LaGdO2Te (P3m1)

LaGdO2Te was modelled from LaGdO2S (P3m1; itself made from Gd2O2S by substitution) by replacing S by Te.

PBE: plane-wave DFT (VASP), gave the structure
HSE06: hybrid DFT (VASP), at the PBE geometry
MACE-MPA-0: machine-learned potential, relaxed for itself

Computing times, on virtual CPUs of a shared server
Method | k-points | One run
PBE (VASP) | 7×7×4 | 6.1 min on 6 CPUs
HSE06 (VASP) | 4×4×2 | 16 min on 4 CPUs
MACE-MPA-0 | n/a | under 1 s on 1 CPU
One run is the wall time to compute the 5-atom cell from scratch, at fixed geometry with those k-points, plus any analysis of its bands, orbitals and charges, which differs between methods.

Spin-orbit coupling is left out of the properties listed below, though the crystal holds Te. PBE: Without U the 4f levels lie too near the Fermi level. HSE06: An open 4f shell can settle in one of several states. The spins were started parallel, and another order may lie lower.

The crystal is trigonal, P3m1 (No. 156), with a = 4.067 Å, c = 7.452 Å. Its sites are O 1b (1/3, 2/3, 0.623), 1c (2/3, 1/3, 0.388); Te 1a (0, 0, 0.989); La 1b (1/3, 2/3, 0.303); Gd 1c (2/3, 1/3, 0.697). La has 4 O at 2.38 to 2.43 and 3 Te at 3.31 Å; Gd has 4 O at 2.30 to 2.41 and 3 Te at 3.20 Å.

At 0 K, MACE-MPA-0 finds no imaginary vibration in a supercell of 20 atoms.

Property | PBE | HSE06 | MACE-MPA-0
Band gap (eV) | 0.60 | 1.76 | n/a
Formation energy (eV/atom) | −2.891 | n/a | −3.009
Spin moment per atom (μB) | 1.40 | 1.40 | n/a
Volume per atom (Å³) | 21.35 | n/a | 21.28
Bulk modulus (GPa) | n/a | n/a | 87

In PBE the valence edge is mainly Te p; the conduction edge is mainly Gd f. mBJ in the program VASP has no result, as it failed a test of convergence.